Ti7Sn4 (R-3m)

The starting structure is a calculated one from the Open Quantum Materials Database.

How was it computed?
The geometry is from r2SCAN (our DFT code, 500 eV cutoff) under symmetry constraints. Single-point runs followed with the hybrid HSE06 (our DFT code). Values from PBEsol (our DFT code) and the machine-learned potential PET-OMAD-S follow a separate relaxation.

Computing times, on virtual CPUs of a shared AMD EPYC server
Method | k-points | One run
r2SCAN (our DFT code) | 6×6×6 | 60 s on 1 CPU
r2SCAN (VASP) | 6×6×6 | not given
PBEsol (our DFT code) | 6×6×6 | 34 s on 1 CPU
r2SCAN+D3(BJ)-ATM (our DFT code) | 6×6×6 | 39 s on 1 CPU
r2SCAN-L (VASP) | 6×6×6 | not given
HSE06 (our DFT code) | 6×6×6 | 2.2 min on 8 CPUs
PET-OMAD-S | n/a | under 1 s on 1 CPU
One run is the wall time to compute the 11-atom cell from scratch, at fixed geometry with those k-points, plus any analysis of its bands, orbitals and charges, which differs between methods.

HSE06 tends to make a metal's bands too wide and its moments too large, so a GGA is often nearer to measurement. The density of states is a broadened average over interpolated bands, and can be 20% or more from the value at the Fermi level itself.

Where are the atoms?
The crystal is trigonal (R-3m). Its primitive cell in POSCAR format:
Ti7Sn4
1.0
2.8507 -4.9375 0
5.7013 0 0
-2.8507 1.6458 7.4
Ti Sn
7 4
Direct
0 0 0
0.6043 0.6043 0.3232
0.3957 0.3957 0.6768
0.1146 0.6043 0.3232
0.8854 0.3957 0.6768
0.6043 0.1146 0.3232
0.3957 0.8854 0.6768
0.1215 0.1215 0.3646
0.8785 0.8785 0.6354
0.3321 0.3321 0.9964
0.6679 0.6679 0.0036

What is known of its stability?
At 0 K, PBEsol finds no imaginary vibration at the zone centre.

What does the calculation predict?
Property | r2SCAN | HSE06 | PBEsol | PET-OMAD-S
Formation energy (eV/atom) | −0.354 | n/a | −0.391 | −0.397
Volume per atom (Å³) | 18.94 | n/a | 18.41 | 18.39
Bulk modulus (GPa) | n/a | n/a | 116 | 108
Density of states within 0.4 eV of E_F (states/eV per atom) | 0.96 | 0.68 | 1.02 | n/a
Shear modulus (GPa) | n/a | n/a | 37 | 37
Debye temperature from elasticity (K) | n/a | n/a | 299 | 297
Highest phonon at Γ (cm⁻¹) | n/a | n/a | 295 | 273

It has no band gap in r2SCAN, and the states at the Fermi level are mainly Ti d. It has none in HSE06 either.